Relaxed structures: Mg2Cd3ZnO6

In Mg2Cd3ZnO6, every O atom was replaced by S or Se. Each began in the structure of Mg2Cd3ZnO6, and the atoms and the lattice relaxed within its symmetry.

Mg2Cd3ZnS6 (P2/m), unstable to distortion according to a learned potential, relaxed in PBEsol (VASP):
{"group": "P2/m", "cell": {"a": 6.483, "b": 3.752, "c": 9.175, "beta": 90.27}, "sites": [["Cd", "1a", 0, 0, 0], ["Cd", "2m", 0.3359, 0, 0.6684], ["Mg", "2n", 0.1712, 0.5, 0.3339], ["S", "1c", 0, 0, 0.5], ["S", "1h", 0.5, 0.5, 0.5], ["S", "2m", 0.3231, 0, 0.1679], ["S", "2n", 0.1934, 0.5, 0.843], ["Zn", "1e", 0.5, 0.5, 0]]}

Mg2Cd3ZnSe6 (P2/m), unstable to distortion according to a learned potential, relaxed in PBEsol (VASP):
{"group": "P2/m", "cell": {"a": 6.816, "b": 3.924, "c": 9.621, "beta": 90.21}, "sites": [["Cd", "1a", 0, 0, 0], ["Cd", "2m", 0.3357, 0, 0.6692], ["Mg", "2n", 0.1755, 0.5, 0.3366], ["Se", "1c", 0, 0, 0.5], ["Se", "1h", 0.5, 0.5, 0.5], ["Se", "2m", 0.3136, 0, 0.1703], ["Se", "2n", 0.2052, 0.5, 0.846], ["Zn", "1e", 0.5, 0.5, 0]]}
